Relaxed structures: Ca2RhIn3

In Ca2RhIn3, one Ca atom in 8 was replaced by Ti, Sr or Zr. All runs used one cell of 24 atoms, in which the atoms and the lattice relaxed.

Ca2RhIn3 (R-3m), relaxed in r2SCAN:
{"group": "R-3m", "cell": {"a": 5.913, "c": 13.83}, "sites": [["Ca", "6c", 0, 0, 0.3722], ["In", "9d", 0, 0.5, 0.5], ["Rh", "3a", 0, 0, 0]]}

Ca2RhIn3 (R-3m), relaxed in PBEsol:
{"group": "R-3m", "cell": {"a": 5.871, "c": 13.674}, "sites": [["Ca", "6c", 0, 0, 0.3723], ["In", "9d", 0, 0.5, 0.5], ["Rh", "3a", 0, 0, 0]]}

Ca2RhIn3 (R-3m), relaxed in r2SCAN+D3(BJ):
{"group": "R-3m", "cell": {"a": 5.873, "c": 13.754}, "sites": [["Ca", "6c", 0, 0, 0.3724], ["In", "9d", 0, 0.5, 0.5], ["Rh", "3a", 0, 0, 0]]}

Ti substituting for Ca in Ca2RhIn3 (R-3m), 1 in 8, spin-polarized, relaxed in r2SCAN:
{"group": "R3m", "cell": {"a": 11.783, "c": 13.646}, "sites": [["Ca", "3a", 0, 0, 0.6227], ["Ca", "9b", 0.0001, 0.5, 0.3723], ["Ca", "9b", 0.1692, 0.3383, 0.9618], ["In", "9b", 0.0827, 0.1654, 0.1726], ["In", "9b", 0.1668, 0.0834, 0.8332], ["In", "18c", 0, 0.2463, 0.4975], ["Rh", "3a", 0, 0, 0.0021], ["Rh", "9b", 0.1675, 0.3351, 0.3326], ["Ti", "3a", 0, 0, 0.3722]]}

Ti substituting for Ca in Ca2RhIn3 (R-3m), 1 in 8, spin-polarized, relaxed in PBEsol:
{"group": "R3m", "cell": {"a": 11.688, "c": 13.499}, "sites": [["Ca", "3a", 0, 0, 0.6228], ["Ca", "9b", 0.1668, 0.3336, 0.7058], ["Ca", "9b", 0.1682, 0.3364, 0.9616], ["In", "9b", 0.0824, 0.1649, 0.1729], ["In", "9b", 0.1668, 0.0834, 0.8326], ["In", "18c", 0.0879, 0.4211, 0.1644], ["Rh", "3a", 0, 0, 0.0023], ["Rh", "9b", 0.0012, 0.5006, 0.9993], ["Ti", "3a", 0, 0, 0.3719]]}

Ti substituting for Ca in Ca2RhIn3 (R-3m), 1 in 8, spin-polarized, relaxed in r2SCAN+D3(BJ):
{"group": "R3m", "cell": {"a": 11.701, "c": 13.571}, "sites": [["Ca", "3a", 0, 0, 0.6228], ["Ca", "9b", 0.1667, 0.3334, 0.7059], ["Ca", "9b", 0.1689, 0.3379, 0.9615], ["In", "9b", 0.0827, 0.1654, 0.1723], ["In", "9b", 0.1668, 0.0834, 0.8331], ["In", "18c", 0.0871, 0.4204, 0.1643], ["Rh", "3a", 0, 0, 0.002], ["Rh", "9b", 0.1672, 0.3345, 0.3327], ["Ti", "3a", 0, 0, 0.3725]]}

Sr substituting for Ca in Ca2RhIn3 (R-3m), 1 in 8, relaxed in r2SCAN:
{"group": "R3m", "cell": {"a": 11.868, "c": 13.888}, "sites": [["Ca", "3a", 0, 0, 0.6292], ["Ca", "9b", 0.0008, 0.5004, 0.3721], ["Ca", "9b", 0.0018, 0.5009, 0.6274], ["In", "9b", 0.0834, 0.1668, 0.1641], ["In", "9b", 0.1667, 0.0834, 0.8334], ["In", "18c", 0.0813, 0.4145, 0.1677], ["Rh", "3a", 0, 0, 0.9985], ["Rh", "9b", 0.1685, 0.3371, 0.3337], ["Sr", "3a", 0, 0, 0.3736]]}

Sr substituting for Ca in Ca2RhIn3 (R-3m), 1 in 8, relaxed in PBEsol:
{"group": "R3m", "cell": {"a": 11.781, "c": 13.727}, "sites": [["Ca", "3a", 0, 0, 0.629], ["Ca", "9b", 0.0008, 0.5004, 0.3722], ["Ca", "9b", 0.0015, 0.5008, 0.6274], ["In", "9b", 0.0835, 0.167, 0.1644], ["In", "9b", 0.1667, 0.0833, 0.8335], ["In", "18c", 0.0814, 0.4147, 0.1675], ["Rh", "3a", 0, 0, 0.9987], ["Rh", "9b", 0.1683, 0.3367, 0.3337], ["Sr", "3a", 0, 0, 0.3737]]}

Sr substituting for Ca in Ca2RhIn3 (R-3m), 1 in 8, relaxed in r2SCAN+D3(BJ):
{"group": "R3m", "cell": {"a": 11.786, "c": 13.811}, "sites": [["Ca", "3a", 0, 0, 0.6289], ["Ca", "9b", 0.0007, 0.5003, 0.3723], ["Ca", "9b", 0.0015, 0.5008, 0.6273], ["In", "9b", 0.0834, 0.1669, 0.1641], ["In", "9b", 0.1667, 0.0834, 0.8334], ["In", "18c", 0.0813, 0.4145, 0.1677], ["Rh", "3a", 0, 0, 0.9985], ["Rh", "9b", 0.1683, 0.3366, 0.3337], ["Sr", "3a", 0, 0, 0.3738]]}

Zr substituting for Ca in Ca2RhIn3 (R-3m), 1 in 8, relaxed in r2SCAN:
{"group": "R3m", "cell": {"a": 11.765, "c": 13.744}, "sites": [["Ca", "3a", 0, 0, 0.6254], ["Ca", "9b", 0.1674, 0.3349, 0.9613], ["Ca", "9b", 0.1678, 0.3356, 0.7059], ["In", "9b", 0.0824, 0.1649, 0.1685], ["In", "9b", 0.1675, 0.0837, 0.8307], ["In", "18c", 0.0877, 0.4204, 0.1673], ["Rh", "3a", 0, 0, 0.0006], ["Rh", "9b", 0.0187, 0.5094, 0], ["Zr", "3a", 0, 0, 0.3711]]}

Zr substituting for Ca in Ca2RhIn3 (R-3m), 1 in 8, relaxed in PBEsol:
{"group": "R3m", "cell": {"a": 11.68, "c": 13.591}, "sites": [["Ca", "3a", 0, 0, 0.625], ["Ca", "9b", 0.1674, 0.3348, 0.9612], ["Ca", "9b", 0.1679, 0.3357, 0.706], ["In", "9b", 0.0824, 0.1647, 0.1686], ["In", "9b", 0.1676, 0.0838, 0.8306], ["In", "18c", 0.0877, 0.4203, 0.1673], ["Rh", "3a", 0, 0, 0.0002], ["Rh", "9b", 0.0169, 0.5085, 0.0001], ["Zr", "3a", 0, 0, 0.3714]]}

Zr substituting for Ca in Ca2RhIn3 (R-3m), 1 in 8, relaxed in r2SCAN+D3(BJ):
{"group": "R3m", "cell": {"a": 11.688, "c": 13.66}, "sites": [["Ca", "3a", 0, 0, 0.6254], ["Ca", "9b", 0.1672, 0.3343, 0.9611], ["Ca", "9b", 0.1676, 0.3353, 0.706], ["In", "9b", 0.0825, 0.1649, 0.1686], ["In", "9b", 0.1675, 0.0837, 0.8307], ["In", "18c", 0.0875, 0.4203, 0.1672], ["Rh", "3a", 0, 0, 0.0004], ["Rh", "9b", 0.0165, 0.5083, 0], ["Zr", "3a", 0, 0, 0.3716]]}
